Relaxed structures: InGaAs2

Films of InGaAs2 with (11-20) faces were cut to different thicknesses. Each has the bulk's composition, and bare surfaces. The in-plane lattice was held at the bulk's, and all atoms relaxed.

The (11-20) surface of InGaAs2 (P3m1), 10.5 Å film, relaxed in PBE:
20
Lattice="6.9509 0 0 0 7.2887 0 0 0 21.4214" pbc="T T F"
As 1.02 5.91 6.161
As 4.219 1.305 6.449
In 6.764 0.818 6.893
Ga 3.215 6.448 7.086
As 1.044 2.462 8.543
In 0.081 4.933 8.476
Ga 3.56 2.393 8.604
As 4.323 4.846 8.645
As 4.323 1.233 10.711
In 0.074 1.265 10.711
As 1.023 6.068 10.711
Ga 3.54 6.089 10.711
Ga 3.56 2.393 12.818
As 4.323 4.846 12.776
As 1.044 2.462 12.878
In 0.081 4.933 12.946
Ga 3.215 6.448 14.335
In 6.764 0.818 14.529
As 4.219 1.305 14.972
As 1.02 5.91 15.261
